Relaxed structures: Sc3In2AlN6

One point defect at a time was put into Sc3In2AlN6: N vacancy (next to 2 Al, 1 In and 3 Sc); N vacancy (next to 4 In and 2 Sc). The perfect cell has 36 atoms. Its lattice was held, and the atoms relaxed.

Sc3In2AlN6 (Cm), relaxed in PBEsol (VASP):
{"group": "Cm", "cell": {"a": 10.429, "b": 3.174, "c": 9.014, "beta": 115.26}, "sites": [["Al", "2a", 0.4975, 0.5, 0.4953], ["In", "2a", 0.0028, 0, 0.0072], ["In", "2a", 0.1626, 0.5, 0.8251], ["N", "2a", 0.0009, 0, 0.2676], ["N", "2a", 0.1571, 0.5, 0.5723], ["N", "2a", 0.1731, 0.5, 0.0922], ["N", "2a", 0.3365, 0, 0.917], ["N", "2a", 0.339, 0, 0.4198], ["N", "2a", 0.4922, 0.5, 0.7252], ["Sc", "2a", 0.169, 0.5, 0.3409], ["Sc", "2a", 0.3323, 0, 0.6625], ["Sc", "2a", 0.3368, 0, 0.175]]}

A neutral N vacancy (next to 2 Al, 1 In and 3 Sc) in Sc3In2AlN6 (Cm), 36-atom cell, relaxed in PBEsol (VASP):
35
Lattice="-5.2145 -4.7612 0.0175 -5.2145 4.7612 0.0175 3.8194 0 -8.1652" pbc="T T T"
N -0.012 -3.164 -7.478
N -0.03 0 -7.504
N -0.012 3.164 -7.478
In 1.438 -1.58 -6.783
In 1.438 1.58 -6.783
In -3.961 0 -6.216
N -2.392 -1.574 -5.892
N -7.569 0 -5.91
N -2.392 1.574 -5.892
Sc -1.022 -3.081 -5.461
Sc -1.022 3.081 -5.461
Sc -0.904 0 -5.371
N -4.652 -3.169 -4.677
N -4.652 3.169 -4.677
Al -3.183 -1.792 -3.965
Al -8.473 0 -4.015
Al -3.183 1.792 -3.965
N -1.937 0 -3.452
N -1.922 -3.213 -3.449
N -1.922 3.213 -3.449
Sc -5.637 -3.173 -2.75
Sc -5.687 0 -2.725
Sc -5.637 3.173 -2.75
N -4.18 -1.581 -2.252
N -4.18 1.581 -2.252
N -9.4 0 -2.159
Sc -2.848 0 -1.495
Sc -8.057 -1.559 -1.354
Sc -8.057 1.559 -1.354
N -1.432 -1.589 -0.752
N -6.624 0 -0.833
N -1.432 1.589 -0.752
In 0.016 0 -0.067
In -5.258 -1.561 -0.039
In -5.258 1.561 -0.039

A neutral N vacancy (next to 4 In and 2 Sc) in Sc3In2AlN6 (Cm), 36-atom cell, relaxed in PBEsol (VASP):
35
Lattice="-5.2145 -4.7612 0.0175 -5.2145 4.7612 0.0175 3.8194 0 -8.1652" pbc="T T T"
N -0.008 -0.005 -7.474
N -0.008 3.179 -7.474
In -3.764 -3.174 -6.713
In -3.768 0.031 -6.733
In -3.768 3.143 -6.733
N -2.37 -1.583 -5.924
N -7.584 -0.005 -5.907
N -2.35 1.587 -5.895
Sc -6.153 -1.588 -5.37
Sc -0.939 0.001 -5.388
Sc -6.184 1.587 -5.287
N -4.667 0.002 -4.656
N -4.667 3.172 -4.656
N -4.666 -3.174 -4.649
Al -3.307 -1.556 -4.04
Al -3.286 1.587 -4.015
Al -3.307 4.73 -4.04
N -1.945 -3.174 -3.43
N -1.955 -0.006 -3.429
N -1.955 3.18 -3.429
Sc -0.443 -1.573 -2.75
Sc -0.461 1.587 -2.775
Sc -5.657 -0.014 -2.733
N -4.205 -1.59 -2.164
N 1.01 0.003 -2.181
N -4.205 1.587 -2.17
Sc -2.819 -3.174 -1.507
Sc -2.842 0 -1.423
Sc -2.842 3.175 -1.423
N -1.476 1.587 -0.757
N -1.441 -1.583 -0.737
N -6.656 -0.004 -0.719
In -5.208 1.587 -0.05
In -5.186 -4.709 -0.012
In -5.186 -1.639 -0.012
